Crystal record: TbZn2Al (Fm-3m)

This crystal was derived from TbAg2Ga (Fm-3m; itself made from TbAg2Al by substitution) by replacing Ag by Zn, then replacing Ga by Al.

Structure relaxed by PBEsol in the program VASP. Also run on that structure: all-electron PBE (FLEUR). Relaxed separately: the machine-learned potential PET-OMat-S.

Computing times, on virtual CPUs of a shared server
Method | k-points | One run
PBEsol (VASP) | 9×9×9 | not given
PBE (FLEUR) | 9×9×9 | 5.9 min on 1 CPU
PET-OMat-S | n/a | under 1 s on 1 CPU
One run is the wall time to compute the 4-atom cell from scratch, at fixed geometry with those k-points, plus any analysis of its bands, orbitals and charges, which differs between methods.

The density of states is a broadened average over interpolated bands, and can be 20% or more from the value at the Fermi level itself. PBEsol: Without U the 4f levels lie too near the Fermi level. PBE: The open 4f shell is treated as ordinary bands, which puts it at or too near the Fermi level, so gaps aren't realistic. The Fermi velocity is from interpolated bands, which at times puts it 10 to 20% too low. The spins were started parallel, and another order may lie lower.

The crystal is cubic (Fm-3m). Its primitive cell in fractional coordinates:
a, b, c = 4.638, 4.638, 4.638 Å; α, β, γ = 60°, 60°, 60°
Al 0.5 0.5 0.5
Zn 0.75 0.75 0.75
Zn 0.25 0.25 0.25
Tb 0 0 0

Property | Method and value
Formation energy (eV/atom) | PBEsol gives −0.348, PET-OMat-S gives −0.324
Spin moment per atom (μB) | PBEsol gives 1.43, PBE gives 1.44
Volume per atom (Å³) | PBEsol gives 17.64, PET-OMat-S gives 18.84
Bulk modulus (GPa) | PET-OMat-S gives 67
Density of states at E_F (states/eV per atom) | PBEsol gives 1.88, PBE gives 2.14
Mean Fermi velocity (10⁵ m/s) | PBEsol gives 1.3, PBE gives 1.1

It has no band gap in PBEsol, and the states at the Fermi level are mainly Tb f.

At 0 K, PET-OMat-S finds no imaginary vibration in a supercell of 32 atoms.